Relaxed structures: Ga3AlAsSb3

Biaxial strain was applied to Ga3AlAsSb3 in the (10-10) plane. Positive strain is tensile. Indices refer to the conventional cell of the ordered crystal (P3m1). The atoms and the rest of the lattice relaxed, so that the only stress is the imposed one.

Ga3AlAsSb3 (P3m1), -2% biaxial strain in the (10-10) plane, relaxed in PBE (VASP):
{"group": "Cm", "cell": {"a": 7.553, "b": 4.221, "c": 13.914, "beta": 90.01}, "sites": [["Al", "2a", 0.3326, 0, 0.5036], ["As", "2a", 0.3374, 0, 0.8122], ["Ga", "2a", 0.1664, 0.5, 0.2463], ["Ga", "2a", 0.1687, 0.5, 0.7607], ["Ga", "2a", 0.3332, 0, 0.9902], ["Sb", "2a", 0.162, 0.5, 0.5691], ["Sb", "2a", 0.1626, 0.5, 0.056], ["Sb", "2a", 0.337, 0, 0.312]]}

Ga3AlAsSb3 (P3m1), -1% biaxial strain in the (10-10) plane, relaxed in PBE (VASP):
{"group": "Cm", "cell": {"a": 7.506, "b": 4.264, "c": 14.056, "beta": 90.01}, "sites": [["Al", "2a", 0.3332, 0, 0.5033], ["As", "2a", 0.3352, 0, 0.8127], ["Ga", "2a", 0.1664, 0.5, 0.246], ["Ga", "2a", 0.1675, 0.5, 0.7603], ["Ga", "2a", 0.3334, 0, 0.9901], ["Sb", "2a", 0.1645, 0.5, 0.5693], ["Sb", "2a", 0.1647, 0.5, 0.0563], ["Sb", "2a", 0.335, 0, 0.3123]]}

Ga3AlAsSb3 (P3m1), +1% biaxial strain in the (10-10) plane, relaxed in PBE (VASP):
{"group": "Cm", "cell": {"a": 7.418, "b": 4.35, "c": 14.34, "beta": 90.01}, "sites": [["Al", "2a", 0.1666, 0.5, 0.5027], ["As", "2a", 0.1683, 0.5, 0.8136], ["Ga", "2a", 0.1667, 0.5, 0.9897], ["Ga", "2a", 0.3331, 0, 0.2455], ["Ga", "2a", 0.334, 0, 0.7598], ["Sb", "2a", 0.1684, 0.5, 0.3126], ["Sb", "2a", 0.3314, 0, 0.5696], ["Sb", "2a", 0.3315, 0, 0.0567]]}

Ga3AlAsSb3 (P3m1), +2% biaxial strain in the (10-10) plane, relaxed in PBE (VASP):
{"group": "Cm", "cell": {"a": 7.38, "b": 4.393, "c": 14.482, "beta": 90.02}, "sites": [["Al", "2a", 0.1665, 0.5, 0.5025], ["As", "2a", 0.1699, 0.5, 0.8139], ["Ga", "2a", 0.1667, 0.5, 0.9895], ["Ga", "2a", 0.333, 0, 0.2453], ["Ga", "2a", 0.3347, 0, 0.7596], ["Sb", "2a", 0.17, 0.5, 0.3128], ["Sb", "2a", 0.3295, 0, 0.5697], ["Sb", "2a", 0.3298, 0, 0.0568]]}

Ga3AlAsSb3 (P3m1), +2% biaxial strain in the (10-10) plane, other dimensions held, relaxed in PBE (VASP):
{"group": "Cm", "cell": {"a": 7.461, "b": 4.393, "c": 14.482, "beta": 90.0}, "sites": [["Al", "2a", 0.1666, 0.5, 0.4973], ["As", "2a", 0.1687, 0.5, 0.1861], ["Ga", "2a", 0.1667, 0.5, 0.0103], ["Ga", "2a", 0.333, 0, 0.7544], ["Ga", "2a", 0.3343, 0, 0.2404], ["Sb", "2a", 0.1686, 0.5, 0.6874], ["Sb", "2a", 0.3309, 0, 0.4306], ["Sb", "2a", 0.3311, 0, 0.9433]]}
